Relaxed structures: Ir4P4Te3S

Biaxial strain was applied to Ir4P4Te3S in the (0001) plane. Positive strain is tensile. Indices refer to the conventional cell of the ordered crystal (R3). On the cubic axes of the simpler crystal in which S and Te aren't told apart, (0001) is of the type {111}. The atoms and the rest of the lattice relaxed, so that the only stress is the imposed one.

Ir4P4Te3S (R3), relaxed in BLYP (VASP):
{"group": "R3", "cell": {"a": 8.652, "c": 10.709}, "sites": [["Ir", "3a", 0, 0, 0.7289], ["Ir", "9b", 0.0101, 0.485, 0.7569], ["P", "3a", 0, 0, 0.1418], ["P", "9b", 0.007, 0.252, 0.622], ["S", "3a", 0, 0, 0.3618], ["Te", "9b", 0.0869, 0.6737, 0.5437]]}

Ir4P4Te3S (R3), relaxed in r2SCAN+D3(BJ) (our DFT code):
{"group": "R3", "cell": {"a": 8.379, "c": 10.414}, "sites": [["Ir", "3a", 0, 0, 0.7299], ["Ir", "9b", 0.0078, 0.4845, 0.7562], ["P", "3a", 0, 0, 0.1412], ["P", "9b", 0.0062, 0.2514, 0.6221], ["S", "3a", 0, 0, 0.3627], ["Te", "9b", 0.0866, 0.6732, 0.5438]]}

Ir4P4Te3S (R3), relaxed in HISS (our DFT code):
{"group": "R3", "cell": {"a": 8.352, "c": 10.364}, "sites": [["Ir", "3a", 0, 0, 0.7315], ["Ir", "9b", 0.006, 0.485, 0.7555], ["P", "3a", 0, 0, 0.1429], ["P", "9b", 0.0073, 0.2518, 0.622], ["S", "3a", 0, 0, 0.3607], ["Te", "9b", 0.0876, 0.675, 0.5441]]}

Ir4P4Te3S (R3), -3% biaxial strain in the (0001) plane, relaxed in HSE06 (our DFT code):
{"group": "R3", "cell": {"a": 8.117, "c": 10.631}, "sites": [["Ir", "3a", 0, 0, 0.731], ["Ir", "9b", 0.004, 0.4829, 0.7554], ["P", "3a", 0, 0, 0.1416], ["P", "9b", 0.0039, 0.2495, 0.621], ["S", "3a", 0, 0, 0.3606], ["Te", "9b", 0.0852, 0.6702, 0.5458]]}

Ir4P4Te3S (R3), -3% biaxial strain in the (0001) plane, relaxed in PBEsol (our DFT code):
{"group": "R3", "cell": {"a": 8.097, "c": 10.673}, "sites": [["Ir", "3a", 0, 0, 0.7297], ["Ir", "9b", 0.0037, 0.4809, 0.7557], ["P", "3a", 0, 0, 0.1399], ["P", "9b", 0.0023, 0.2487, 0.621], ["S", "3a", 0, 0, 0.3627], ["Te", "9b", 0.0838, 0.6678, 0.5458]]}

Ir4P4Te3S (R3), -3% biaxial strain in the (0001) plane, relaxed in r2SCAN (our DFT code):
{"group": "R3", "cell": {"a": 8.168, "c": 10.687}, "sites": [["Ir", "3a", 0, 0, 0.7302], ["Ir", "9b", 0.0054, 0.4829, 0.7558], ["P", "3a", 0, 0, 0.1403], ["P", "9b", 0.0041, 0.2496, 0.6211], ["S", "3a", 0, 0, 0.3618], ["Te", "9b", 0.0849, 0.6699, 0.5456]]}

Ir4P4Te3S (R3), -3% biaxial strain in the (0001) plane, relaxed in BLYP (VASP):
{"group": "R3", "cell": {"a": 8.392, "c": 10.946}, "sites": [["Ir", "3a", 0, 0, 0.7293], ["Ir", "9b", 0.0069, 0.4831, 0.7563], ["P", "3a", 0, 0, 0.14], ["P", "9b", 0.0048, 0.2501, 0.6212], ["S", "3a", 0, 0, 0.3618], ["Te", "9b", 0.0852, 0.6706, 0.5454]]}

Ir4P4Te3S (R3), -3% biaxial strain in the (0001) plane, relaxed in r2SCAN+D3(BJ) (our DFT code):
{"group": "R3", "cell": {"a": 8.128, "c": 10.649}, "sites": [["Ir", "3a", 0, 0, 0.7302], ["Ir", "9b", 0.005, 0.4826, 0.7558], ["P", "3a", 0, 0, 0.1406], ["P", "9b", 0.0038, 0.2495, 0.621], ["S", "3a", 0, 0, 0.3618], ["Te", "9b", 0.0849, 0.6698, 0.5457]]}

Ir4P4Te3S (R3), -3% biaxial strain in the (0001) plane, relaxed in HISS (our DFT code):
{"group": "R3", "cell": {"a": 8.103, "c": 10.585}, "sites": [["Ir", "3a", 0, 0, 0.7317], ["Ir", "9b", 0.0039, 0.4836, 0.7552], ["P", "3a", 0, 0, 0.1427], ["P", "9b", 0.0046, 0.2499, 0.621], ["S", "3a", 0, 0, 0.3593], ["Te", "9b", 0.086, 0.6717, 0.546]]}

Ir4P4Te3S (R3), -1.5% biaxial strain in the (0001) plane, relaxed in HSE06 (our DFT code):
{"group": "R3", "cell": {"a": 8.242, "c": 10.513}, "sites": [["Ir", "3a", 0, 0, 0.7309], ["Ir", "9b", 0.0051, 0.4837, 0.7555], ["P", "3a", 0, 0, 0.1416], ["P", "9b", 0.0051, 0.2505, 0.6216], ["S", "3a", 0, 0, 0.3613], ["Te", "9b", 0.0861, 0.672, 0.5449]]}

Ir4P4Te3S (R3), -1.5% biaxial strain in the (0001) plane, relaxed in PBEsol (our DFT code):
{"group": "R3", "cell": {"a": 8.222, "c": 10.546}, "sites": [["Ir", "3a", 0, 0, 0.7297], ["Ir", "9b", 0.0048, 0.4818, 0.7558], ["P", "3a", 0, 0, 0.14], ["P", "9b", 0.0036, 0.2496, 0.6217], ["S", "3a", 0, 0, 0.3634], ["Te", "9b", 0.0847, 0.6697, 0.5448]]}

Ir4P4Te3S (R3), -1.5% biaxial strain in the (0001) plane, relaxed in r2SCAN (our DFT code):
{"group": "R3", "cell": {"a": 8.295, "c": 10.568}, "sites": [["Ir", "3a", 0, 0, 0.7301], ["Ir", "9b", 0.0067, 0.4839, 0.756], ["P", "3a", 0, 0, 0.1407], ["P", "9b", 0.0051, 0.2505, 0.6216], ["S", "3a", 0, 0, 0.3623], ["Te", "9b", 0.0859, 0.6718, 0.5447]]}

Ir4P4Te3S (R3), -1.5% biaxial strain in the (0001) plane, relaxed in BLYP (VASP):
{"group": "R3", "cell": {"a": 8.522, "c": 10.825}, "sites": [["Ir", "3a", 0, 0, 0.7291], ["Ir", "9b", 0.0084, 0.4841, 0.7565], ["P", "3a", 0, 0, 0.1409], ["P", "9b", 0.0059, 0.251, 0.6216], ["S", "3a", 0, 0, 0.3618], ["Te", "9b", 0.0861, 0.6723, 0.5445]]}

Ir4P4Te3S (R3), -1.5% biaxial strain in the (0001) plane, relaxed in r2SCAN+D3(BJ) (our DFT code):
{"group": "R3", "cell": {"a": 8.254, "c": 10.529}, "sites": [["Ir", "3a", 0, 0, 0.7301], ["Ir", "9b", 0.0063, 0.4836, 0.7559], ["P", "3a", 0, 0, 0.1408], ["P", "9b", 0.005, 0.2504, 0.6216], ["S", "3a", 0, 0, 0.3623], ["Te", "9b", 0.0858, 0.6716, 0.5448]]}

Ir4P4Te3S (R3), -1.5% biaxial strain in the (0001) plane, relaxed in HISS (our DFT code):
{"group": "R3", "cell": {"a": 8.228, "c": 10.472}, "sites": [["Ir", "3a", 0, 0, 0.7316], ["Ir", "9b", 0.0049, 0.4843, 0.7553], ["P", "3a", 0, 0, 0.1428], ["P", "9b", 0.006, 0.2509, 0.6215], ["S", "3a", 0, 0, 0.36], ["Te", "9b", 0.0867, 0.6734, 0.545]]}

Ir4P4Te3S (R3), +1.5% biaxial strain in the (0001) plane, relaxed in HSE06 (our DFT code):
{"group": "R3", "cell": {"a": 8.493, "c": 10.289}, "sites": [["Ir", "3a", 0, 0, 0.2694], ["Ir", "9b", 0.1521, 0.3412, 0.5774], ["P", "3a", 0, 0, 0.8579], ["P", "9b", 0.0885, 0.4143, 0.044], ["S", "3a", 0, 0, 0.6375], ["Te", "9b", 0.0086, 0.7544, 0.1237]]}

Ir4P4Te3S (R3), +1.5% biaxial strain in the (0001) plane, relaxed in PBEsol (our DFT code):
{"group": "R3", "cell": {"a": 8.473, "c": 10.301}, "sites": [["Ir", "3a", 0, 0, 0.2709], ["Ir", "9b", 0.1504, 0.3412, 0.577], ["P", "3a", 0, 0, 0.8596], ["P", "9b", 0.0878, 0.415, 0.0437], ["S", "3a", 0, 0, 0.6353], ["Te", "9b", 0.0064, 0.7531, 0.124]]}

Ir4P4Te3S (R3), +1.5% biaxial strain in the (0001) plane, relaxed in r2SCAN (our DFT code):
{"group": "R3", "cell": {"a": 8.547, "c": 10.341}, "sites": [["Ir", "3a", 0, 0, 0.2705], ["Ir", "9b", 0.1525, 0.3435, 0.5767], ["P", "3a", 0, 0, 0.8582], ["P", "9b", 0.0883, 0.4142, 0.0441], ["S", "3a", 0, 0, 0.6371], ["Te", "9b", 0.0081, 0.7542, 0.1239]]}

Ir4P4Te3S (R3), +1.5% biaxial strain in the (0001) plane, relaxed in BLYP (VASP):
{"group": "R3", "cell": {"a": 8.782, "c": 10.598}, "sites": [["Ir", "3a", 0, 0, 0.2715], ["Ir", "9b", 0.1526, 0.3453, 0.5761], ["P", "3a", 0, 0, 0.8573], ["P", "9b", 0.0884, 0.4137, 0.0443], ["S", "3a", 0, 0, 0.6382], ["Te", "9b", 0.0085, 0.7544, 0.1239]]}

Ir4P4Te3S (R3), +1.5% biaxial strain in the (0001) plane, relaxed in r2SCAN+D3(BJ) (our DFT code):
{"group": "R3", "cell": {"a": 8.505, "c": 10.3}, "sites": [["Ir", "3a", 0, 0, 0.2705], ["Ir", "9b", 0.1522, 0.3429, 0.5768], ["P", "3a", 0, 0, 0.8584], ["P", "9b", 0.0883, 0.4142, 0.044], ["S", "3a", 0, 0, 0.6369], ["Te", "9b", 0.008, 0.7541, 0.1239]]}

Ir4P4Te3S (R3), +1.5% biaxial strain in the (0001) plane, relaxed in HISS (our DFT code):
{"group": "R3", "cell": {"a": 8.479, "c": 10.257}, "sites": [["Ir", "3a", 0, 0, 0.2687], ["Ir", "9b", 0.1525, 0.3407, 0.5776], ["P", "3a", 0, 0, 0.8569], ["P", "9b", 0.0891, 0.4139, 0.0441], ["S", "3a", 0, 0, 0.6388], ["Te", "9b", 0.0099, 0.7551, 0.1235]]}

Ir4P4Te3S (R3), +3% biaxial strain in the (0001) plane, relaxed in HSE06 (our DFT code):
{"group": "R3", "cell": {"a": 8.619, "c": 10.181}, "sites": [["Ir", "3a", 0, 0, 0.2697], ["Ir", "9b", 0.153, 0.3429, 0.5771], ["P", "3a", 0, 0, 0.8577], ["P", "9b", 0.0887, 0.4133, 0.0434], ["S", "3a", 0, 0, 0.637], ["Te", "9b", 0.0101, 0.7552, 0.1247]]}

Ir4P4Te3S (R3), +3% biaxial strain in the (0001) plane, relaxed in PBEsol (our DFT code):
{"group": "R3", "cell": {"a": 8.598, "c": 10.182}, "sites": [["Ir", "3a", 0, 0, 0.2714], ["Ir", "9b", 0.1515, 0.3432, 0.5767], ["P", "3a", 0, 0, 0.8592], ["P", "9b", 0.0879, 0.414, 0.0431], ["S", "3a", 0, 0, 0.6347], ["Te", "9b", 0.0079, 0.7539, 0.1251]]}

Ir4P4Te3S (R3), +3% biaxial strain in the (0001) plane, relaxed in r2SCAN (our DFT code):
{"group": "R3", "cell": {"a": 8.674, "c": 10.231}, "sites": [["Ir", "3a", 0, 0, 0.271], ["Ir", "9b", 0.1535, 0.3455, 0.5763], ["P", "3a", 0, 0, 0.8577], ["P", "9b", 0.0884, 0.4131, 0.0436], ["S", "3a", 0, 0, 0.6368], ["Te", "9b", 0.0094, 0.755, 0.1249]]}

Ir4P4Te3S (R3), +3% biaxial strain in the (0001) plane, relaxed in BLYP (VASP):
{"group": "R3", "cell": {"a": 8.912, "c": 10.49}, "sites": [["Ir", "3a", 0, 0, 0.2719], ["Ir", "9b", 0.1536, 0.3474, 0.5757], ["P", "3a", 0, 0, 0.8565], ["P", "9b", 0.0883, 0.4126, 0.044], ["S", "3a", 0, 0, 0.6382], ["Te", "9b", 0.0097, 0.7553, 0.1248]]}

Ir4P4Te3S (R3), +3% biaxial strain in the (0001) plane, relaxed in r2SCAN+D3(BJ) (our DFT code):
{"group": "R3", "cell": {"a": 8.631, "c": 10.189}, "sites": [["Ir", "3a", 0, 0, 0.2709], ["Ir", "9b", 0.1532, 0.345, 0.5765], ["P", "3a", 0, 0, 0.8579], ["P", "9b", 0.0884, 0.4132, 0.0435], ["S", "3a", 0, 0, 0.6364], ["Te", "9b", 0.0094, 0.7549, 0.1249]]}

Ir4P4Te3S (R3), +3% biaxial strain in the (0001) plane, relaxed in HISS (our DFT code):
{"group": "R3", "cell": {"a": 8.604, "c": 10.154}, "sites": [["Ir", "3a", 0, 0, 0.2689], ["Ir", "9b", 0.1532, 0.3422, 0.5774], ["P", "3a", 0, 0, 0.8567], ["P", "9b", 0.0893, 0.4129, 0.0436], ["S", "3a", 0, 0, 0.6382], ["Te", "9b", 0.0113, 0.7559, 0.1244]]}

Ir4P4Te3S (R3), +3% biaxial strain in the (0001) plane, other dimensions held, relaxed in HSE06 (our DFT code):
{"group": "R3", "cell": {"a": 8.619, "c": 10.4}, "sites": [["Ir", "3a", 0, 0, 0.2694], ["Ir", "9b", 0.153, 0.3427, 0.5771], ["P", "3a", 0, 0, 0.8575], ["P", "9b", 0.0887, 0.4139, 0.0441], ["S", "3a", 0, 0, 0.6384], ["Te", "9b", 0.0092, 0.7549, 0.1237]]}

Ir4P4Te3S (R3), +3% biaxial strain in the (0001) plane, other dimensions held, relaxed in PBEsol (our DFT code):
{"group": "R3", "cell": {"a": 8.598, "c": 10.422}, "sites": [["Ir", "3a", 0, 0, 0.271], ["Ir", "9b", 0.1513, 0.3427, 0.5767], ["P", "3a", 0, 0, 0.8593], ["P", "9b", 0.0879, 0.4148, 0.0438], ["S", "3a", 0, 0, 0.6361], ["Te", "9b", 0.0069, 0.7534, 0.1241]]}

Ir4P4Te3S (R3), +3% biaxial strain in the (0001) plane, other dimensions held, relaxed in r2SCAN (our DFT code):
{"group": "R3", "cell": {"a": 8.674, "c": 10.453}, "sites": [["Ir", "3a", 0, 0, 0.2706], ["Ir", "9b", 0.1536, 0.3453, 0.5763], ["P", "3a", 0, 0, 0.8579], ["P", "9b", 0.0883, 0.4137, 0.0442], ["S", "3a", 0, 0, 0.6381], ["Te", "9b", 0.0086, 0.7546, 0.124]]}

Ir4P4Te3S (R3), +3% biaxial strain in the (0001) plane, other dimensions held, relaxed in BLYP (VASP):
{"group": "R3", "cell": {"a": 8.912, "c": 10.709}, "sites": [["Ir", "3a", 0, 0, 0.2717], ["Ir", "9b", 0.1537, 0.3472, 0.5757], ["P", "3a", 0, 0, 0.8567], ["P", "9b", 0.0884, 0.4133, 0.0445], ["S", "3a", 0, 0, 0.6395], ["Te", "9b", 0.009, 0.7549, 0.1239]]}

Ir4P4Te3S (R3), +3% biaxial strain in the (0001) plane, other dimensions held, relaxed in r2SCAN+D3(BJ) (our DFT code):
{"group": "R3", "cell": {"a": 8.631, "c": 10.413}, "sites": [["Ir", "3a", 0, 0, 0.2706], ["Ir", "9b", 0.1532, 0.3446, 0.5765], ["P", "3a", 0, 0, 0.858], ["P", "9b", 0.0883, 0.4139, 0.0441], ["S", "3a", 0, 0, 0.6377], ["Te", "9b", 0.0085, 0.7545, 0.1239]]}

Ir4P4Te3S (R3), +3% biaxial strain in the (0001) plane, other dimensions held, relaxed in HISS (our DFT code):
{"group": "R3", "cell": {"a": 8.604, "c": 10.363}, "sites": [["Ir", "3a", 0, 0, 0.2686], ["Ir", "9b", 0.1534, 0.3421, 0.5773], ["P", "3a", 0, 0, 0.8564], ["P", "9b", 0.0893, 0.4135, 0.0442], ["S", "3a", 0, 0, 0.6398], ["Te", "9b", 0.0106, 0.7556, 0.1235]]}
